Relaxed structures: BaB2GeO6

In BaB2GeO6, one Ge atom in 7 was replaced by Al or Ga. All runs used one cell of 70 atoms, in which the atoms and the lattice relaxed.

Al substituting for Ge in BaB2GeO6 (R-3), 1 in 7, spin-polarized, relaxed in r2SCAN:
{"group": "R-3", "cell": {"a": 12.9, "c": 17.053}, "sites": [["Al", "3a", 0, 0, 0], ["B", "6c", 0, 0, 0.2749], ["B", "18f", 0.0463, 0.8085, 0.3925], ["B", "18f", 0.0464, 0.8067, 0.9388], ["Ba", "3b", 0, 0, 0.5], ["Ba", "18f", 0.0453, 0.8107, 0.1648], ["Ge", "18f", 0.0457, 0.8087, 0.6652], ["O", "18f", 0.0053, 0.369, 0.9372], ["O", "18f", 0.0104, 0.1114, 0.2694], ["O", "18f", 0.0146, 0.4848, 0.3972], ["O", "18f", 0.035, 0.4298, 0.7364], ["O", "18f", 0.045, 0.911, 0.9345], ["O", "18f", 0.0542, 0.1807, 0.6018], ["O", "18f", 0.0849, 0.5094, 0.0655]]}

Al substituting for Ge in BaB2GeO6 (R-3), 1 in 7, spin-polarized, relaxed in PBEsol:
{"group": "R-3", "cell": {"a": 12.872, "c": 17.045}, "sites": [["Al", "3b", 0, 0, 0.5], ["B", "6c", 0, 0, 0.2249], ["B", "18f", 0.0463, 0.2379, 0.8924], ["B", "18f", 0.0465, 0.2399, 0.4387], ["Ba", "3a", 0, 0, 0], ["Ba", "18f", 0.0446, 0.2337, 0.6647], ["Ge", "18f", 0.0456, 0.237, 0.1651], ["O", "18f", 0.0037, 0.6384, 0.4373], ["O", "18f", 0.0136, 0.9003, 0.7693], ["O", "18f", 0.0168, 0.5331, 0.8977], ["O", "18f", 0.036, 0.6031, 0.237], ["O", "18f", 0.0478, 0.1349, 0.4343], ["O", "18f", 0.0528, 0.8755, 0.1017], ["O", "18f", 0.0815, 0.574, 0.5659]]}

Ga substituting for Ge in BaB2GeO6 (R-3), 1 in 7, spin-polarized, relaxed in r2SCAN:
{"group": "R-3", "cell": {"a": 12.912, "c": 17.128}, "sites": [["B", "6c", 0, 0, 0.2757], ["B", "18f", 0.0462, 0.8082, 0.3927], ["B", "18f", 0.0481, 0.8058, 0.9385], ["Ba", "3b", 0, 0, 0.5], ["Ba", "18f", 0.0486, 0.8124, 0.165], ["Ga", "3a", 0, 0, 0], ["Ge", "18f", 0.0454, 0.8092, 0.6655], ["O", "18f", 0.006, 0.37, 0.9364], ["O", "18f", 0.0122, 0.1119, 0.2705], ["O", "18f", 0.0185, 0.4848, 0.3969], ["O", "18f", 0.0354, 0.4301, 0.7346], ["O", "18f", 0.05, 0.9115, 0.9313], ["O", "18f", 0.0546, 0.1815, 0.6011], ["O", "18f", 0.0853, 0.5097, 0.0652]]}

Ga substituting for Ge in BaB2GeO6 (R-3), 1 in 7, spin-polarized, relaxed in PBEsol:
{"group": "R-3", "cell": {"a": 12.859, "c": 17.219}, "sites": [["B", "6c", 0, 0, 0.224], ["B", "18f", 0.0468, 0.2382, 0.8926], ["B", "18f", 0.049, 0.2417, 0.4397], ["Ba", "3a", 0, 0, 0], ["Ba", "18f", 0.0501, 0.2372, 0.6654], ["Ga", "3b", 0, 0, 0.5], ["Ge", "18f", 0.0461, 0.2366, 0.166], ["O", "18f", 0.0053, 0.6376, 0.4354], ["O", "18f", 0.0158, 0.9018, 0.7705], ["O", "18f", 0.0221, 0.5397, 0.8971], ["O", "18f", 0.0398, 0.6025, 0.2322], ["O", "18f", 0.0531, 0.8749, 0.101], ["O", "18f", 0.0604, 0.1424, 0.4322], ["O", "18f", 0.0818, 0.5751, 0.565]]}
